Relaxed structures: Y4HfRh5

A uniaxial stress strained Y4HfRh5 along [001]. Positive strain is tensile. The atoms and the rest of the lattice relaxed, so that the only stress is the imposed one.

Y4HfRh5 (P4/mmm), relaxed in PBEsol (VASP):
{"group": "P4/mmm", "cell": {"a": 3.308, "c": 17.215}, "sites": [["Hf", "1a", 0, 0, 0], ["Rh", "1d", 0.5, 0.5, 0.5], ["Rh", "2h", 0.5, 0.5, 0.0868], ["Rh", "2h", 0.5, 0.5, 0.2963], ["Y", "2g", 0, 0, 0.1978], ["Y", "2g", 0, 0, 0.3992]]}

Y4HfRh5 (P4/mmm), +0.5% uniaxial strain along [001], relaxed in r2SCAN (VASP):
{"group": "P4/mmm", "cell": {"a": 3.333, "c": 17.49}, "sites": [["Hf", "1a", 0, 0, 0], ["Rh", "1d", 0.5, 0.5, 0.5], ["Rh", "2h", 0.5, 0.5, 0.086], ["Rh", "2h", 0.5, 0.5, 0.2962], ["Y", "2g", 0, 0, 0.1978], ["Y", "2g", 0, 0, 0.3992]]}

Y4HfRh5 (P4/mmm), +0.5% uniaxial strain along [001], relaxed in PBEsol (VASP):
{"group": "P4/mmm", "cell": {"a": 3.302, "c": 17.307}, "sites": [["Hf", "1a", 0, 0, 0], ["Rh", "1d", 0.5, 0.5, 0.5], ["Rh", "2h", 0.5, 0.5, 0.0866], ["Rh", "2h", 0.5, 0.5, 0.2963], ["Y", "2g", 0, 0, 0.1979], ["Y", "2g", 0, 0, 0.3992]]}

Y4HfRh5 (P4/mmm), +1% uniaxial strain along [001], relaxed in r2SCAN (VASP):
{"group": "P4/mmm", "cell": {"a": 3.328, "c": 17.577}, "sites": [["Hf", "1a", 0, 0, 0], ["Rh", "1d", 0.5, 0.5, 0.5], ["Rh", "2h", 0.5, 0.5, 0.0858], ["Rh", "2h", 0.5, 0.5, 0.2961], ["Y", "2g", 0, 0, 0.1979], ["Y", "2g", 0, 0, 0.3992]]}

Y4HfRh5 (P4/mmm), +1% uniaxial strain along [001], relaxed in PBEsol (VASP):
{"group": "P4/mmm", "cell": {"a": 3.297, "c": 17.393}, "sites": [["Hf", "1a", 0, 0, 0], ["Rh", "1d", 0.5, 0.5, 0.5], ["Rh", "2h", 0.5, 0.5, 0.0864], ["Rh", "2h", 0.5, 0.5, 0.2962], ["Y", "2g", 0, 0, 0.1979], ["Y", "2g", 0, 0, 0.3992]]}

Y4HfRh5 (P4/mmm), +1.5% uniaxial strain along [001], relaxed in r2SCAN (VASP):
{"group": "P4/mmm", "cell": {"a": 3.324, "c": 17.664}, "sites": [["Hf", "1a", 0, 0, 0], ["Rh", "1d", 0.5, 0.5, 0.5], ["Rh", "2h", 0.5, 0.5, 0.0856], ["Rh", "2h", 0.5, 0.5, 0.2961], ["Y", "2g", 0, 0, 0.1979], ["Y", "2g", 0, 0, 0.3992]]}

Y4HfRh5 (P4/mmm), +1.5% uniaxial strain along [001], relaxed in PBEsol (VASP):
{"group": "P4/mmm", "cell": {"a": 3.293, "c": 17.479}, "sites": [["Hf", "1a", 0, 0, 0], ["Rh", "1d", 0.5, 0.5, 0.5], ["Rh", "2h", 0.5, 0.5, 0.0862], ["Rh", "2h", 0.5, 0.5, 0.2962], ["Y", "2g", 0, 0, 0.1979], ["Y", "2g", 0, 0, 0.3992]]}

Y4HfRh5 (P4/mmm), +1.5% uniaxial strain along [001], other dimensions held, relaxed in r2SCAN (VASP):
{"group": "P4/mmm", "cell": {"a": 3.337, "c": 17.664}, "sites": [["Hf", "1a", 0, 0, 0], ["Rh", "1d", 0.5, 0.5, 0.5], ["Rh", "2h", 0.5, 0.5, 0.0855], ["Rh", "2h", 0.5, 0.5, 0.2961], ["Y", "2g", 0, 0, 0.1979], ["Y", "2g", 0, 0, 0.3992]]}

Y4HfRh5 (P4/mmm), +1.5% uniaxial strain along [001], other dimensions held, relaxed in PBEsol (VASP):
{"group": "P4/mmm", "cell": {"a": 3.307, "c": 17.479}, "sites": [["Hf", "1a", 0, 0, 0], ["Rh", "1d", 0.5, 0.5, 0.5], ["Rh", "2h", 0.5, 0.5, 0.0861], ["Rh", "2h", 0.5, 0.5, 0.2961], ["Y", "2g", 0, 0, 0.1979], ["Y", "2g", 0, 0, 0.3992]]}
